Computed properties of Y2PtZn (Amm2)

This crystal was built from Y2PtCu (Amm2) by replacing Cu by Zn.

Method
The geometry is from r2SCAN (500 eV cutoff) under symmetry constraints. Values from the hybrid HSE06 follow a separate relaxation.

Computing times, on virtual CPUs of a shared AMD EPYC server
Method | k-points | One run
r2SCAN | 9×11×11 | 1.9 min on 1 CPU
r2SCAN+SOC | 9×11×11 | 2.3 min on 2 CPUs
HSE06 | 7×9×9 | 84 s on 6 CPUs
One run is the wall time to compute the 4-atom cell from scratch, at fixed geometry with those k-points, plus any analysis of its bands, orbitals and charges, which differs between methods.

The plasma energy is the unscreened one, from the bands' slopes on the Fermi surface, which was sampled on a fine grid of its own, and not on the k-mesh. It is not the plasmon's energy, which is shifted by transitions between bands. Among metals that have been measured, Drude fits to optical data mostly come within 10% of such values for simple and noble metals. They are up to about 40% lower for transition metals and their compounds, and lower still for strongly correlated ones. The mean over directions is a root mean square. Spin-orbit coupling can matter with Pt: in tests on metals with 5d elements, it lowered the plasma energy by 5% typically and 17% at most. The resistivity is only the part that phonons cause in a perfect, ordered crystal, by the Boltzmann equation with harmonic phonons and no thermal expansion. In tests, half of 74 compounds measured 1.1 to 2 times r2SCAN's value, or 1.2 to 2.1 times PBEsol's, in part from their defects. A quarter measured more, carbides often several times as much, and a few about a third less than was computed. Spin-orbit coupling is left out, and can matter with Pt: in tests with Ta, W, Re, Ir and Pt, leaving it out put the resistivity 4 to 36% low. The mean over directions is the inverse of the mean conductivity, and is near a polycrystal's value. HSE06 tends to make a metal's bands too wide and its moments too large, so a GGA is often nearer to measurement.

Properties
Method | Formation energy (eV/atom) | Volume per atom (Å³) | Resistivity from phonons at 300 K (mean over directions), in μΩ cm | Drude plasma energy (mean over directions), in eV
r2SCAN | −0.888 | 22.68 | 41.1 | 3.61
HSE06 | −0.888 | 22.92 | n/a | n/a

It has no band gap in r2SCAN. It has none in HSE06 either.

Stability
At 0 K, r2SCAN finds no imaginary vibration in a supercell of 192 atoms.

Structure
Orthorhombic, Amm2 (No. 38), with a = 4.438 Å, b = 3.830 Å, c = 10.675 Å
Zn 2b (1/2, 0, 0.5647)
Y 2a (0, 0, 0.0003), 2b (1/2, 0, 0.2794)
Pt 2a (0, 0, 0.7136)